Computed properties of Na2MgZnF6 (R3)

Na2MgZnF6 was modelled from Na2MgHgF6 (R3) by rearranging the Na and Hg atoms into a pattern of space group R3, then replacing Hg by Zn.

How was it computed?
We optimised the atoms and lattice with plane-wave r2SCAN in VASP, keeping the symmetry. We then ran G0W0@PBEsol (VASP) on the result. For comparison we relaxed it with PBEsol (GPAW).

Computing times, on virtual CPUs of a shared Intel Xeon server
Method | k-points | One run
r2SCAN (VASP) | 5×5×5 | not given
r2SCAN (GPAW) | 5×5×5 | 30 min on 8 CPUs
PBEsol (GPAW) | 5×5×5 | 6.1 min on 8 CPUs
HSE06 (VASP) | 3×3×3 | not given
G0W0@PBEsol (VASP) | 3×3×3 | not given
evGW0@r2SCAN (VASP) | 2×2×2 | not given
G0W0+BSE (VASP) | 4×4×4 | not given
One run is the wall time to compute the 20-atom cell from scratch, at fixed geometry with those k-points, plus any analysis of its bands, orbitals and charges, which differs between methods. The time of a method with +BSE in its name includes its semilocal bands and screening, but not the run whose gap it borrows.

The G0W0@PBEsol gap is rough, as its basis and k-mesh aren't fully converged.

What does the calculation predict?
Property | Method and value
Band gap (eV) | r2SCAN gives 5.67, G0W0@PBEsol gives 9.23, PBEsol gives 4.78
Formation energy (eV/atom) | r2SCAN gives −3.123, PBEsol gives −2.813
Volume per atom (Å³) | r2SCAN gives 11.82, PBEsol gives 12.08
Harmonic-mean electron mass (m_e) | r2SCAN gives 0.650

In r2SCAN the gap is nearly direct; the valence edge is mainly F p and Zn d; the conduction edge is mainly Zn s and F s. The self-consistent evGW0@r2SCAN in the program VASP gives a band gap of 10.31 eV. Excitons were added by the Bethe-Salpeter equation (G0W0+BSE, in VASP), on PBEsol bands moved rigidly to the gap of G0W0@PBEsol. In tests, such excitons' binding energies lay up to 35% above those of published calculations. The ions are held still. In a polar crystal their screening weakens the real binding, at times severalfold if it is well under 1 eV. The equation's k-mesh and limited bands can put its refractive index 5% off, or 10% near the absorption edge. Too narrow a borrowed gap puts the excitons too low by as much, and an index too high. In G0W0+BSE, the lowest direct exciton's binding energy is 2.18 eV, the lowest bright exciton's energy is 7.07 eV and the mean refractive index at 589 nm is 1.39. The binding energy counts from the smallest direct gap, and that exciton is bright.

What is known of its stability?
At 0 K, the machine-learned potential SevenNet-0 finds no imaginary vibration in a supercell of 80 atoms.

Where are the atoms?
data_Na2MgZnF6
_symmetry_space_group_name_H-M 'R3'
_symmetry_Int_Tables_number 146
_cell_length_a 5.349
_cell_length_b 5.349
_cell_length_c 28.615
_cell_angle_alpha 90
_cell_angle_beta 90
_cell_angle_gamma 120
loop_
_atom_site_label
_atom_site_fract_x
_atom_site_fract_y
_atom_site_fract_z
F1 0.3997 0.0085 0.2715
F2 0.0514 0.3394 0.1169
F3 0.3257 0.3132 0.1904
F4 0.6113 0.0193 0.0167
Na1 0 0 0.0002
Zn1 0 0 0.4954
Na2 0 0 0.2934
Na3 0 0 0.7461
Mg1 0 0 0.1522
Mg2 0 0 0.641
Na4 0 0 0.3956
Zn2 0 0 0.8951